Hexagonal Ta2Ni3Al from first principles

The starting structure is a calculated one from the Alexandria database (agm005683596).

r2SCAN: meta-GGA DFT (VASP), gave the structure
HSE06: hybrid DFT (VASP), at the r2SCAN geometry
PBEsol: plane-wave DFT (VASP), relaxed for itself
MACE-MPA-0: machine-learned potential, relaxed for itself

Computing times, on virtual CPUs of a shared Intel Xeon server
Method | k-points | One run
r2SCAN (VASP) | 8×8×4 | 3.9 min on 4 CPUs
PBEsol (VASP) | 8×8×4 | 2.9 min on 1 CPU
v2-sregTM (VASP) | 8×8×4 | 5.1 min on 2 CPUs
HSE06 (VASP) | 8×8×4 | 70 min on 16 CPUs
MACE-MPA-0 | n/a | under 1 s on 1 CPU
One run is the wall time to compute the 12-atom cell from scratch, at fixed geometry with those k-points, plus any analysis of its bands, orbitals and charges, which differs between methods. HSE06 (VASP) takes its exact exchange from every second k-point along each axis.

The properties listed below are for a state with no moment on Ni. HSE06 tends to make a metal's bands too wide and its moments too large, so a GGA is often nearer to measurement. The density of states is a broadened average over interpolated bands, and can be 20% or more from the value at the Fermi level itself.

The crystal is hexagonal, P63/mmc (No. 194), with a = 4.871 Å, c = 7.710 Å. Its sites are Al 2a (0, 0, 0); Ni 6h (0.3432, 0.1716, 1/4); Ta 4f (1/3, 2/3, 0.056).

Formation energy (eV/atom): r2SCAN gives −0.365, PBEsol gives −0.376, MACE-MPA-0 gives −0.370
Volume per atom (Å³): r2SCAN gives 13.20, PBEsol gives 13.05, MACE-MPA-0 gives 13.47
Bulk modulus (GPa): PBEsol gives 220, MACE-MPA-0 gives 187
Density of states within 0.4 eV of E_F (states/eV per atom): r2SCAN gives 1.12, HSE06 gives 0.78, PBEsol gives 1.16
Shear modulus (GPa): PBEsol gives 108, MACE-MPA-0 gives 91
Debye temperature from elasticity (K): PBEsol gives 424, MACE-MPA-0 gives 391
Highest phonon at Γ (cm⁻¹): PBEsol gives 436, MACE-MPA-0 gives 403

It has no band gap in r2SCAN, and the states at the Fermi level are mainly Ni d and Ta d. It has none in HSE06 either. The force field EAM disagrees on the shear modulus, giving 39 GPa.

At 0 K, PBEsol finds it unstable, with imaginary vibration at the zone centre (down to 46i cm⁻¹).